Computed properties of WSnGe2O8 (P2/m)

This crystal was modelled from HfSn3O8 (P2/m; itself made from SnO2 by substitution) by replacing 66.7% of the Sn by Ge in an ordered pattern, then replacing Hf by W.

How was it computed?
Structure relaxed by PBEsol in the program VASP. Relaxed separately: the machine-learned potential SevenNet-0.

Computing times, on virtual CPUs of a shared server
Method | k-points | One run
PBEsol (VASP) | 7×11×4 | 3.1 min on 4 CPUs
revTPSS (VASP) | 7×11×4 | 5 min on 4 CPUs
SevenNet-0 | n/a | under 1 s on 1 CPU
One run is the wall time to compute the 12-atom cell from scratch, at fixed geometry with those k-points, plus any analysis of its bands, orbitals and charges, which differs between methods.

The density of states is a broadened average over interpolated bands, and can be 20% or more from the value at the Fermi level itself.

Where are the atoms?
The crystal is monoclinic (P2/m). Its primitive cell in extended XYZ format, in Å:
12
Lattice="4.67 0 0.0283 0 2.9696 0 0.021 0 9.2477" pbc="T T T"
O 0.782 1.485 1.44
O 3.909 1.485 7.836
O 1.444 0 8.221
O 3.247 0 1.055
O 0.959 1.485 5.997
O 3.732 1.485 3.279
O 1.342 0 3.631
O 3.349 0 5.645
Sn 2.335 1.485 0.014
Ge 0.032 0 6.938
Ge 4.659 0 2.338
W 2.346 1.485 4.638

What does the calculation predict?
Property | PBEsol | SevenNet-0
Formation energy (eV/atom) | −1.758 | n/a
Volume per atom (Å³) | 10.69 | 11.11
Bulk modulus (GPa) | n/a | 205
Density of states within 0.4 eV of E_F (states/eV per atom) | 0.21 | n/a

It has no band gap in PBEsol, and the states at the Fermi level are mainly W d and O p.

What is known of its stability?
At 0 K, SevenNet-0 finds no imaginary vibration in a supercell of 48 atoms.